Computed properties of HfSnS4 (R-3m)

This crystal was derived from HfZrO4 (R-3m; itself made from ZrO2 by substitution) by replacing Zr by Sn, then replacing O by S.

VASP relaxed the cell in PBEsol, with PBE PAW potentials (S, Sn_d, Hf_pv), a 520 eV cutoff, Gaussian smearing of 0.1 eV. A copy was also relaxed with the machine-learned potential SevenNet-0.

Computing times, on virtual CPUs of a shared server
Method | k-points | One run
PBEsol (VASP) | 10×10×10 | 5.1 min on 1 CPU
SevenNet-0 | n/a | under 1 s on 1 CPU
One run is the wall time to compute the 6-atom cell from scratch, at fixed geometry with those k-points, plus any analysis of its bands, orbitals and charges, which differs between methods.

A machine-learned potential finds that this structure, once disturbed, distorts and gains at least 143 meV per atom. The formation energy's elemental references include the S8 molecule. The density of states is a broadened average over interpolated bands, and can be 20% or more from the value at the Fermi level itself.

{"space_group": "R-3m (No. 166, hexagonal axes)", "abc_angstrom": [4.398, 4.398, 22.771], "angles": [90, 90, 120], "sites": [["S", "6c", 0, 0, 0.3558], ["S", "6c", 0, 0, 0.1135], ["Sn", "3b", 0, 0, 0.5], ["Hf", "3a", 0, 0, 0]]}

Property | PBEsol | SevenNet-0
Formation energy (eV/atom) | −0.713 | −0.779
Volume per atom (Å³) | 21.19 | 21.14
Bulk modulus (GPa) | n/a | 88
Density of states at E_F (states/eV per atom) | 0.54 | n/a

It has no band gap in PBEsol, and the states at the Fermi level are mainly S p.

At 0 K, SevenNet-0 finds it unstable, with imaginary vibration in a supercell of 24 atoms (down to 69i cm⁻¹).